Relaxed structures: Ag3SnSb

In Ag3SnSb, a fraction x of the Ag atoms was replaced by Cu. Every composition used one cell of 10 atoms with 6 of these sites, and the atoms and the lattice relaxed.

Ag3SnSb (P21/m), relaxed in vdW-DF2 (VASP):
{"group": "P2_1/m", "cell": {"a": 6.369, "b": 4.593, "c": 8.788, "beta": 100.88}, "sites": [["Ag", "2e", 0.0369, 0.75, 0.2183], ["Ag", "2e", 0.1444, 0.75, 0.5758], ["Ag", "2e", 0.4333, 0.25, 0.7641], ["Sb", "2e", 0.2431, 0.75, 0.9396], ["Sn", "2e", 0.3346, 0.25, 0.3861]]}

Ag3SnSb (P21/m), relaxed in r2SCAN (our DFT code):
{"group": "P2_1/m", "cell": {"a": 5.895, "b": 4.344, "c": 8.58, "beta": 101.35}, "sites": [["Ag", "2e", 0.0472, 0.75, 0.2193], ["Ag", "2e", 0.1427, 0.75, 0.5819], ["Ag", "2e", 0.4329, 0.25, 0.7577], ["Sb", "2e", 0.2533, 0.75, 0.9428], ["Sn", "2e", 0.3387, 0.25, 0.3928]]}

Ag3SnSb (P21/m), relaxed in HSE06 (our DFT code):
{"group": "P2_1/m", "cell": {"a": 5.909, "b": 4.351, "c": 8.609, "beta": 101.21}, "sites": [["Ag", "2e", 0.0482, 0.75, 0.216], ["Ag", "2e", 0.1418, 0.75, 0.5841], ["Ag", "2e", 0.4323, 0.25, 0.7583], ["Sb", "2e", 0.2594, 0.75, 0.9434], ["Sn", "2e", 0.3407, 0.25, 0.3938]]}

CuAg5Sn2Sb2 (Pm), relaxed in r2SCAN (our DFT code):
{"group": "Pm", "cell": {"a": 5.743, "b": 4.283, "c": 8.671, "beta": 101.41}, "sites": [["Ag", "1a", 0.4531, 0, 0.7876], ["Ag", "1a", 0.8142, 0, 0.4313], ["Ag", "1a", 0.9563, 0, 0.7706], ["Ag", "1b", 0.1375, 0.5, 0.5557], ["Ag", "1b", 0.5777, 0.5, 0.2354], ["Cu", "1b", 0.0604, 0.5, 0.2121], ["Sb", "1a", 0.8233, 0, 0.0806], ["Sb", "1b", 0.2275, 0.5, 0.9425], ["Sn", "1a", 0.2965, 0, 0.3621], ["Sn", "1b", 0.6535, 0.5, 0.622]]}

CuAg5Sn2Sb2 (Pm), relaxed in HSE06 (our DFT code):
{"group": "Pm", "cell": {"a": 5.863, "b": 4.285, "c": 8.529, "beta": 100.98}, "sites": [["Ag", "1a", 0.4532, 0, 0.7842], ["Ag", "1a", 0.8253, 0, 0.4239], ["Ag", "1a", 0.9584, 0, 0.7688], ["Ag", "1b", 0.1462, 0.5, 0.5688], ["Ag", "1b", 0.5686, 0.5, 0.2317], ["Cu", "1b", 0.0479, 0.5, 0.2206], ["Sb", "1a", 0.8202, 0, 0.0747], ["Sb", "1b", 0.22, 0.5, 0.9461], ["Sn", "1a", 0.305, 0, 0.368], ["Sn", "1b", 0.6552, 0.5, 0.6132]]}

Cu3Ag3Sn2Sb2 (Pm), relaxed in vdW-DF2 (VASP):
{"group": "Pm", "cell": {"a": 5.837, "b": 4.356, "c": 9.242, "beta": 98.48}, "sites": [["Ag", "1a", 0.9871, 0, 0.7496], ["Ag", "1b", 0.0536, 0.5, 0.5169], ["Ag", "1b", 0.6216, 0.5, 0.251], ["Cu", "1a", 0.5094, 0, 0.8361], ["Cu", "1a", 0.7495, 0, 0.4553], ["Cu", "1b", 0.0962, 0.5, 0.1832], ["Sb", "1a", 0.8298, 0, 0.0815], ["Sb", "1b", 0.2751, 0.5, 0.9239], ["Sn", "1a", 0.2779, 0, 0.3609], ["Sn", "1b", 0.5997, 0.5, 0.6417]]}

Cu3Ag3Sn2Sb2 (Pm), relaxed in r2SCAN (our DFT code):
{"group": "Pm", "cell": {"a": 5.468, "b": 4.295, "c": 8.418, "beta": 98.37}, "sites": [["Ag", "1a", 0.9802, 0, 0.7536], ["Ag", "1b", 0.0669, 0.5, 0.5253], ["Ag", "1b", 0.6032, 0.5, 0.2524], ["Cu", "1a", 0.4954, 0, 0.8206], ["Cu", "1a", 0.7739, 0, 0.4389], ["Cu", "1b", 0.0825, 0.5, 0.196], ["Sb", "1a", 0.8296, 0, 0.0838], ["Sb", "1b", 0.2769, 0.5, 0.9242], ["Sn", "1a", 0.2815, 0, 0.3671], ["Sn", "1b", 0.6099, 0.5, 0.6379]]}

Cu3Ag3Sn2Sb2 (Pm), relaxed in HSE06 (our DFT code):
{"group": "Pm", "cell": {"a": 5.574, "b": 4.365, "c": 8.229, "beta": 98.31}, "sites": [["Ag", "1a", 0.978, 0, 0.7591], ["Ag", "1b", 0.0752, 0.5, 0.5352], ["Ag", "1b", 0.5947, 0.5, 0.2485], ["Cu", "1a", 0.4909, 0, 0.8134], ["Cu", "1a", 0.7769, 0, 0.4347], ["Cu", "1b", 0.0772, 0.5, 0.1986], ["Sb", "1a", 0.8326, 0, 0.0888], ["Sb", "1b", 0.2762, 0.5, 0.9164], ["Sn", "1a", 0.2817, 0, 0.3698], ["Sn", "1b", 0.6167, 0.5, 0.6355]]}

Cu5AgSn2Sb2 (Pm), relaxed in r2SCAN (our DFT code):
{"group": "Pm", "cell": {"a": 5.706, "b": 4.043, "c": 7.835, "beta": 101.04}, "sites": [["Ag", "1a", 0.8556, 0, 0.4248], ["Cu", "1a", 0.4071, 0, 0.7508], ["Cu", "1a", 0.9788, 0, 0.7755], ["Cu", "1b", 0.0294, 0.5, 0.2295], ["Cu", "1b", 0.1601, 0.5, 0.5857], ["Cu", "1b", 0.5749, 0.5, 0.2312], ["Sb", "1a", 0.7569, 0, 0.0439], ["Sb", "1b", 0.234, 0.5, 0.9452], ["Sn", "1a", 0.3318, 0, 0.3784], ["Sn", "1b", 0.6714, 0.5, 0.6349]]}

Cu5AgSn2Sb2 (Pm), relaxed in HSE06 (our DFT code):
{"group": "Pm", "cell": {"a": 5.696, "b": 4.082, "c": 7.901, "beta": 100.66}, "sites": [["Ag", "1a", 0.8537, 0, 0.421], ["Cu", "1a", 0.4146, 0, 0.7555], ["Cu", "1a", 0.977, 0, 0.775], ["Cu", "1b", 0.0326, 0.5, 0.2263], ["Cu", "1b", 0.1575, 0.5, 0.5878], ["Cu", "1b", 0.5685, 0.5, 0.2306], ["Sb", "1a", 0.7579, 0, 0.0445], ["Sb", "1b", 0.2351, 0.5, 0.9445], ["Sn", "1a", 0.3334, 0, 0.3816], ["Sn", "1b", 0.6698, 0.5, 0.6332]]}

Cu3SnSb (P21/m), relaxed in r2SCAN (our DFT code):
{"group": "P2_1/m", "cell": {"a": 5.5, "b": 4.066, "c": 7.689, "beta": 98.96}, "sites": [["Cu", "2e", 0.0201, 0.75, 0.2425], ["Cu", "2e", 0.1645, 0.75, 0.588], ["Cu", "2e", 0.4376, 0.25, 0.7576], ["Sb", "2e", 0.2311, 0.75, 0.9451], ["Sn", "2e", 0.316, 0.25, 0.3853]]}

Cu3SnSb (P21/m), relaxed in HSE06 (our DFT code):
{"group": "P2_1/m", "cell": {"a": 5.503, "b": 4.093, "c": 7.783, "beta": 98.97}, "sites": [["Cu", "2e", 0.0217, 0.75, 0.2398], ["Cu", "2e", 0.1647, 0.75, 0.5891], ["Cu", "2e", 0.443, 0.25, 0.7602], ["Sb", "2e", 0.2294, 0.75, 0.9452], ["Sn", "2e", 0.3183, 0.25, 0.3868]]}
